Relaxed structures: ZnSe

In ZnSe, a fraction x of the Se atoms was replaced by S. Every composition used one cell of 8 atoms with 4 of these sites, and the atoms and the lattice relaxed.

Zn4Se3S (P-43m), relaxed in AM05 (SIESTA):
{"group": "P-43m", "cell": {"a": 5.624}, "sites": [["S", "1a", 0, 0, 0], ["Se", "3c", 0, 0.5, 0.5], ["Zn", "4e", 0.2425, 0.2425, 0.7575]]}

Zn2SeS (P-4m2), relaxed in AM05 (SIESTA):
{"group": "P-4m2", "cell": {"a": 3.923, "c": 5.558}, "sites": [["S", "1c", 0.5, 0.5, 0.5], ["Se", "1a", 0, 0, 0], ["Zn", "2g", 0, 0.5, 0.2645]]}

Zn4SeS3 (P-43m), relaxed in PBEsol (VASP):
{"group": "P-43m", "cell": {"a": 5.429}, "sites": [["S", "3d", 0, 0, 0.5], ["Se", "1b", 0.5, 0.5, 0.5], ["Zn", "4e", 0.2433, 0.2433, 0.2433]]}

Zn4SeS3 (P-43m), relaxed in PBE (Quantum ESPRESSO):
{"group": "P-43m", "cell": {"a": 5.511}, "sites": [["S", "3d", 0, 0, 0.5], ["Se", "1b", 0.5, 0.5, 0.5], ["Zn", "4e", 0.2436, 0.2436, 0.2436]]}

Zn4SeS3 (P-43m), relaxed in AM05 (SIESTA):
{"group": "P-43m", "cell": {"a": 5.478}, "sites": [["S", "3d", 0, 0, 0.5], ["Se", "1b", 0.5, 0.5, 0.5], ["Zn", "4e", 0.243, 0.243, 0.243]]}
